Trigonal La5NS4 from first principles

The starting structure is a calculated one, made by putting other elements into a structure from the Materials Project or the Crystallography Open Database and relaxing it with the learned potential PET-OMat.

Method
We optimised the atoms and lattice with plane-wave r2SCAN in our DFT code, keeping the symmetry. We then ran the hybrid HSE06 (our DFT code) on the result. For comparison we relaxed it with PBEsol (our DFT code).

Computing times, on virtual CPUs of a shared AMD EPYC server
Method | k-points | One run
r2SCAN (our DFT code) | 10×10×2 | 90 s on 2 CPUs
r2SCAN (VASP) | 10×10×2 | not given
PBEsol (our DFT code) | 10×10×2 | 73 s on 1 CPU
r2SCAN+D3(BJ) (our DFT code) | 10×10×2 | 56 s on 1 CPU
HSE06 (our DFT code) | 10×10×2 | 3.4 min on 6 CPUs
HISS (our DFT code) | 10×10×2 | 3.8 min on 6 CPUs
One run is the wall time to compute the 10-atom cell from scratch, at fixed geometry with those k-points, plus any analysis of its bands, orbitals and charges, which differs between methods.

The formation energy's elemental references include the S8 molecule. HSE06 tends to make a metal's bands too wide and its moments too large, so a GGA is often nearer to measurement. The density of states is a broadened average over interpolated bands, and can be 20% or more from the value at the Fermi level itself.

Structure
The crystal is trigonal (R-3m). Its primitive cell in JSON:
{"lattice_angstrom": [[-4.0257, 0.0, 0.0], [-2.0129, -3.4864, 0.0], [2.0129, 1.1621, 17.0849]], "species": ["N", "S", "S", "S", "S", "La", "La", "La", "La", "La"], "fractional": [[0.5, 0.5, 0.5], [0.1037, 0.1037, 0.3111], [0.8963, 0.8963, 0.6889], [0.2987, 0.2987, 0.8961], [0.7013, 0.7013, 0.1039], [0.0, 0.0, 0.0], [0.1935, 0.1935, 0.5805], [0.8065, 0.8065, 0.4195], [0.4023, 0.4023, 0.2068], [0.5977, 0.5977, 0.7932]]}

Properties
Property | r2SCAN | HSE06 | PBEsol
Formation energy (eV/atom) | −2.255 | n/a | −2.068
Volume per atom (Å³) | 23.98 | n/a | 23.03
Bulk modulus (GPa) | n/a | n/a | 96
Density of states at E_F (states/eV per atom) | 0.48 | 0.38 | 0.48

It has no band gap in r2SCAN, and the states at the Fermi level are mainly La d. It has none in HSE06 or HISS either.

Stability
At 0 K, PBEsol finds no imaginary vibration at the zone centre, though the machine-learned potential SevenNet-0 finds it unstable, with imaginary vibration at the zone centre (down to 100i cm⁻¹).